Orthorhombic CdIn7Sn from first principles

This crystal was modelled from AuIn8 (I4/mmm) by replacing Au by Cd, then replacing 12.5% of the In by Sn in an ordered pattern.

How was it computed?
The geometry is from PBEsol (GPAW, 550 eV cutoff) under symmetry constraints. Values from the machine-learned potential SevenNet-0 follow a separate relaxation.

Computing times, on virtual CPUs of a shared AMD EPYC server
Method | k-points | One run
PBEsol (GPAW) | 7×7×7 | 2.8 min on 8 CPUs
SevenNet-0 | n/a | under 1 s on 1 CPU
One run is the wall time to compute the 9-atom cell from scratch, at fixed geometry with those k-points, plus any analysis of its bands, orbitals and charges, which differs between methods.

The density of states is a broadened average over interpolated bands, and can be 20% or more from the value at the Fermi level itself.

Where are the atoms?
data_CdIn7Sn
_symmetry_space_group_name_H-M 'Fmm2'
_symmetry_Int_Tables_number 42
_cell_length_a 4.425
_cell_length_b 13.635
_cell_length_c 14.884
_cell_angle_alpha 90
_cell_angle_beta 90
_cell_angle_gamma 90
loop_
_atom_site_label
_atom_site_fract_x
_atom_site_fract_y
_atom_site_fract_z
Sn1 0 0 0.6633
In1 0 0 0.3352
In2 0 0.1636 0.4997
In3 0 0.3341 0.3359
In4 0 0.1668 0.1656
Cd1 0 0 0.999

What is known of its stability?
At 0 K, SevenNet-0 finds a vibration that is very soft or unstable.

What does the calculation predict?
Property | Method and value
Formation energy (eV/atom) | PBEsol gives 0.013, SevenNet-0 gives 0.006
Volume per atom (Å³) | PBEsol gives 24.95, SevenNet-0 gives 27.35
Density of states within 0.4 eV of E_F (states/eV per atom) | PBEsol gives 0.44

It has no band gap in PBEsol, and the states at the Fermi level are mainly In p and In s.